Relaxed structures: InAlN2

A uniaxial stress strained InAlN2 along [0001]. Positive strain is tensile. Indices refer to the conventional cell of the ordered crystal (P3m1). The atoms and the rest of the lattice relaxed, so that the only stress is the imposed one.

InAlN2 (P3m1), -1% uniaxial strain along [0001], relaxed in PBEsol (VASP):
{"group": "P3m1", "cell": {"a": 3.316, "c": 5.394}, "sites": [["Al", "1a", 0, 0, 0.5007], ["In", "1c", "2/3", "1/3", 0.0011], ["N", "1a", 0, 0, 0.8454], ["N", "1c", "2/3", "1/3", 0.4029]]}

InAlN2 (P3m1), -0.5% uniaxial strain along [0001], relaxed in PBEsol (VASP):
{"group": "P3m1", "cell": {"a": 3.312, "c": 5.421}, "sites": [["Al", "1a", 0, 0, 0.5011], ["In", "1c", "2/3", "1/3", 0.0018], ["N", "1a", 0, 0, 0.8448], ["N", "1c", "2/3", "1/3", 0.4023]]}

InAlN2 (P3m1), +1% uniaxial strain along [0001], other dimensions held, relaxed in PBEsol (VASP):
{"group": "P3m1", "cell": {"a": 3.307, "c": 5.503}, "sites": [["Al", "1a", 0, 0, 0.5025], ["In", "1c", "2/3", "1/3", 0.0031], ["N", "1a", 0, 0, 0.8433], ["N", "1c", "2/3", "1/3", 0.4011]]}
